Relaxed structures: Ge3N4

In Ge3N4, every Ge atom was replaced by Si, Zr or Hf. Each began in the structure of Ge3N4, and the atoms and the lattice relaxed within its symmetry.

Hf3N4 (I-43d), relaxed in PBEsol (Quantum ESPRESSO):
{"group": "I-43d", "cell": {"a": 7.533}, "sites": [["Hf", "12b", 0, 0.25, 0.875], ["N", "16c", 0.0227, 0.0227, 0.0227]]}
